Relaxed structures: Zn2SeTe

A uniaxial stress strained Zn2SeTe along [0001]. Positive strain is tensile. Indices refer to the conventional cell of the ordered crystal (R3m). On the cubic axes of the simpler crystal in which Se and Te aren't told apart, [0001] is of the type <111>. The atoms and the rest of the lattice relaxed, so that the only stress is the imposed one.

Zn2SeTe (R3m), +1% uniaxial strain along [0001], relaxed in r2SCAN (VASP):
{"group": "R3m", "cell": {"a": 4.161, "c": 20.599}, "sites": [["Se", "3a", 0, 0, 0.125], ["Te", "3a", 0, 0, 0.6242], ["Zn", "3a", 0, 0, 0.0055], ["Zn", "3a", 0, 0, 0.4954]]}

Zn2SeTe (R3m), +1% uniaxial strain along [0001], relaxed in LDA (CP2K):
{"group": "R3m", "cell": {"a": 4.102, "c": 20.32}, "sites": [["Se", "3a", 0, 0, 0.8749], ["Te", "3a", 0, 0, 0.376], ["Zn", "3a", 0, 0, 0.5049], ["Zn", "3a", 0, 0, 0.9943]]}

Zn2SeTe (R3m), +2% uniaxial strain along [0001], relaxed in r2SCAN (VASP):
{"group": "R3m", "cell": {"a": 4.15, "c": 20.803}, "sites": [["Se", "3a", 0, 0, 0.8754], ["Te", "3a", 0, 0, 0.3761], ["Zn", "3a", 0, 0, 0.5043], ["Zn", "3a", 0, 0, 0.9942]]}

Zn2SeTe (R3m), +2% uniaxial strain along [0001], relaxed in LDA (CP2K):
{"group": "R3m", "cell": {"a": 4.092, "c": 20.522}, "sites": [["Se", "3a", 0, 0, 0.1247], ["Te", "3a", 0, 0, 0.6238], ["Zn", "3a", 0, 0, 0.006], ["Zn", "3a", 0, 0, 0.4954]]}

Zn2SeTe (R3m), +3% uniaxial strain along [0001], relaxed in r2SCAN (VASP):
{"group": "R3m", "cell": {"a": 4.141, "c": 21.007}, "sites": [["Se", "3a", 0, 0, 0.1243], ["Te", "3a", 0, 0, 0.6237], ["Zn", "3a", 0, 0, 0.0061], ["Zn", "3a", 0, 0, 0.4959]]}

Zn2SeTe (R3m), +3% uniaxial strain along [0001], relaxed in PBEsol (VASP):
{"group": "R3m", "cell": {"a": 4.116, "c": 20.894}, "sites": [["Se", "3a", 0, 0, 0.1244], ["Te", "3a", 0, 0, 0.6235], ["Zn", "3a", 0, 0, 0.0062], ["Zn", "3a", 0, 0, 0.4959]]}

Zn2SeTe (R3m), +3% uniaxial strain along [0001], relaxed in LDA (CP2K):
{"group": "R3m", "cell": {"a": 4.083, "c": 20.723}, "sites": [["Se", "3a", 0, 0, 0.1244], ["Te", "3a", 0, 0, 0.6235], ["Zn", "3a", 0, 0, 0.0063], ["Zn", "3a", 0, 0, 0.4957]]}

Zn2SeTe (R3m), +3% uniaxial strain along [0001], other dimensions held, relaxed in r2SCAN (VASP):
{"group": "R3m", "cell": {"a": 4.17, "c": 21.007}, "sites": [["Se", "3a", 0, 0, 0.8755], ["Te", "3a", 0, 0, 0.3761], ["Zn", "3a", 0, 0, 0.5043], ["Zn", "3a", 0, 0, 0.9941]]}

Zn2SeTe (R3m), +3% uniaxial strain along [0001], other dimensions held, relaxed in PBEsol (VASP):
{"group": "R3m", "cell": {"a": 4.145, "c": 20.894}, "sites": [["Se", "3a", 0, 0, 0.1245], ["Te", "3a", 0, 0, 0.6238], ["Zn", "3a", 0, 0, 0.006], ["Zn", "3a", 0, 0, 0.4957]]}

Zn2SeTe (R3m), +3% uniaxial strain along [0001], other dimensions held, relaxed in LDA (CP2K):
{"group": "R3m", "cell": {"a": 4.112, "c": 20.723}, "sites": [["Se", "3a", 0, 0, 0.1245], ["Te", "3a", 0, 0, 0.6238], ["Zn", "3a", 0, 0, 0.0061], ["Zn", "3a", 0, 0, 0.4956]]}
